Relaxed structures: IrCo3Si2

One point defect at a time was put into IrCo3Si2: Ir-on-Co antisite (next to 4 Si); Si-on-Ir antisite; Co-on-Ir antisite. The perfect cell has 24 atoms. Its lattice was held, and the atoms relaxed.

A neutral Ir-on-Co antisite (next to 4 Si) in IrCo3Si2 (Pmc21), 24-atom cell, spin-polarized, relaxed in r2SCAN:
24
Lattice="3.7318 0 -5.265 -3.7318 0 -5.265 0 6.9771 0" pbc="T T T"
Co -0.016 4.819 -9.873
Si -0.039 2.477 -9.501
Co -0.055 6.682 -7.87
Co -0.02 2.167 -7.219
Si -0.003 4.537 -6.846
Si -1.866 0.923 -6.662
Si 1.866 0.929 -6.572
Co -1.866 5.695 -6.286
Co 1.866 5.703 -6.268
Ir 1.866 3.142 -5.598
Ir -1.866 3.161 -5.602
Co 0.017 0.25 -5.278
Co 3.714 0.25 -5.278
Co 0.016 4.819 -4.608
Si 0.039 2.477 -4.236
Si -1.866 5.965 -4.077
Si 1.866 6.072 -4.054
Ir -1.866 1.228 -3.634
Co 1.866 1.29 -3.637
Ir 1.866 3.867 -2.958
Ir -1.866 3.886 -2.937
Co 0.055 6.682 -2.604
Co 0.02 2.167 -1.954
Si 0.003 4.537 -1.581

A neutral Ir-on-Co antisite (next to 4 Si) in IrCo3Si2 (Pmc21), 24-atom cell, spin-polarized, relaxed in PBEsol:
24
Lattice="3.7241 0 -5.1106 -3.7241 0 -5.1106 0 7.0507 0" pbc="T T T"
Co -0.014 4.857 -9.548
Si -0.04 2.463 -9.277
Co -0.042 6.779 -7.64
Co -0.015 2.203 -6.982
Si -0.004 4.636 -6.699
Si -1.862 0.939 -6.439
Si 1.862 0.97 -6.287
Co -1.862 5.778 -6.13
Co 1.862 5.796 -6.124
Ir -1.862 3.223 -5.443
Ir 1.862 3.24 -5.446
Co 0.009 0.228 -5.113
Co 3.716 0.228 -5.113
Co 0.014 4.857 -4.437
Si 0.04 2.463 -4.166
Si -1.862 6.007 -3.896
Si 1.862 6.111 -3.872
Co 1.862 1.276 -3.584
Ir -1.862 1.219 -3.527
Ir -1.862 3.869 -2.87
Ir 1.862 3.85 -2.88
Co 0.042 6.779 -2.53
Co 0.015 2.203 -1.871
Si 0.004 4.636 -1.589

A neutral Si-on-Ir antisite in IrCo3Si2 (Pmc21), 24-atom cell, spin-polarized, relaxed in r2SCAN:
24
Lattice="3.7318 0 -5.265 -3.7318 0 -5.265 0 6.9771 0" pbc="T T T"
Co 0.006 0.266 -10.488
Co -0.029 4.73 -9.939
Si 0.046 2.401 -9.424
Co -0.011 6.727 -7.894
Co 0.107 2.205 -7.076
Si -0.047 4.583 -6.944
Si -1.866 0.912 -6.693
Si 1.866 0.88 -6.548
Co -1.866 5.68 -6.285
Co 1.866 5.655 -6.287
Si 1.866 3.394 -5.707
Ir -1.866 3.075 -5.591
Co -0.006 0.266 -5.223
Co 0.029 4.73 -4.674
Si -0.046 2.401 -4.159
Si 1.866 6.046 -4.056
Si -1.866 6.063 -4.069
Co 1.866 1.286 -3.681
Co -1.866 1.265 -3.527
Ir 1.866 3.762 -3.045
Ir -1.866 3.882 -2.972
Co 0.011 6.727 -2.629
Co -0.107 2.205 -1.811
Si 0.047 4.583 -1.679

A neutral Si-on-Ir antisite in IrCo3Si2 (Pmc21), 24-atom cell, spin-polarized, relaxed in PBEsol:
24
Lattice="3.7241 0 -5.1106 -3.7241 0 -5.1106 0 7.0507 0" pbc="T T T"
Co 0.013 0.249 -10.195
Co -0.004 4.809 -9.617
Si 0.04 2.378 -9.195
Co -0.009 6.827 -7.639
Co 0.116 2.239 -6.825
Si -0.055 4.677 -6.798
Si -1.862 0.952 -6.474
Si 1.862 0.881 -6.321
Co 1.862 5.724 -6.103
Co -1.862 5.773 -6.129
Si 1.862 3.452 -5.535
Ir -1.862 3.163 -5.442
Co -0.013 0.249 -5.085
Co 0.004 4.809 -4.506
Si -0.04 2.378 -4.084
Si -1.862 6.116 -3.885
Si 1.862 6.08 -3.839
Co 1.862 1.243 -3.646
Co -1.862 1.253 -3.459
Ir 1.862 3.733 -2.997
Ir -1.862 3.88 -2.871
Co 0.009 6.827 -2.529
Co -0.116 2.239 -1.714
Si 0.055 4.677 -1.687

A neutral Co-on-Ir antisite in IrCo3Si2 (Pmc21), 24-atom cell, spin-polarized, relaxed in r2SCAN:
24
Lattice="3.7318 0 -5.265 -3.7318 0 -5.265 0 6.9771 0" pbc="T T T"
Co -0.003 4.809 -9.878
Si -0.023 2.457 -9.5
Co 0.011 6.7 -7.897
Co 0.018 2.149 -7.214
Si 0.009 4.507 -6.838
Si -1.866 0.898 -6.712
Si 1.866 0.978 -6.572
Co -1.866 5.673 -6.287
Co 1.866 5.707 -6.256
Ir -1.866 3.091 -5.582
Co 1.866 3.212 -5.59
Co -3.72 0.278 -5.263
Co -0.012 0.278 -5.263
Co 0.003 4.809 -4.613
Si 0.023 2.457 -4.235
Si -1.866 6.065 -4.061
Si 1.866 6.04 -4.027
Co 1.866 1.288 -3.694
Co -1.866 1.291 -3.579
Ir 1.866 3.82 -2.988
Ir -1.866 3.863 -2.928
Co -0.011 6.7 -2.632
Co -0.018 2.149 -1.949
Si -0.009 4.507 -1.573

A neutral Co-on-Ir antisite in IrCo3Si2 (Pmc21), 24-atom cell, spin-polarized, relaxed in PBEsol:
24
Lattice="3.7241 0 -5.1106 -3.7241 0 -5.1106 0 7.0507 0" pbc="T T T"
Co 0.003 4.851 -9.546
Si -0.038 2.45 -9.295
Co 0.001 6.805 -7.659
Co 0.018 2.187 -6.971
Si 0.011 4.599 -6.683
Si -1.862 0.939 -6.444
Si 1.862 0.998 -6.342
Co -1.862 5.769 -6.127
Co 1.862 5.792 -6.113
Ir -1.862 3.197 -5.432
Co 1.862 3.244 -5.442
Co -3.715 0.25 -5.102
Co -0.009 0.25 -5.102
Co -0.003 4.851 -4.435
Si 0.038 2.45 -4.184
Si -1.862 6.104 -3.861
Si 1.862 6.084 -3.855
Co 1.862 1.27 -3.608
Co -1.862 1.286 -3.526
Ir 1.862 3.813 -2.918
Ir -1.862 3.831 -2.84
Co -0.001 6.805 -2.548
Co -0.018 2.187 -1.86
Si -0.011 4.599 -1.572
